Relaxed structures: WMoSe4

Sheets with different numbers of (100) layers were taken from layered WMoSe4, stacked as in the bulk. Indices refer to the conventional cell of the ordered crystal (C2/m). On the hexagonal axes of the simpler crystal in which Mo and W aren't told apart, (100) is of the type {0001}. Each sheet stands free in vacuum, and its atoms and in-plane lattice relaxed.

A sheet of WMoSe4 (C2/m), 3 layers, relaxed in PBE+D3(BJ) (GPAW):
18
Lattice="5.6794 0 0 0 3.2786 0 0 0 29.1157" pbc="T T F"
Se 3.783 0 6.486
Se 0.948 1.639 6.485
Mo 1.887 0 8.166
W 4.738 1.639 8.166
Se 3.783 0 9.845
Se 0.948 1.639 9.847
Se 1.89 0 12.878
Se 4.735 1.639 12.879
W 3.78 0 14.557
Mo 0.951 1.639 14.558
Se 1.891 0 16.237
Se 4.735 1.639 16.236
Se 3.786 0 19.269
Se 0.943 1.639 19.271
W 1.897 0 20.95
Mo 4.726 1.639 20.95
Se 3.786 0 22.631
Se 0.942 1.639 22.63
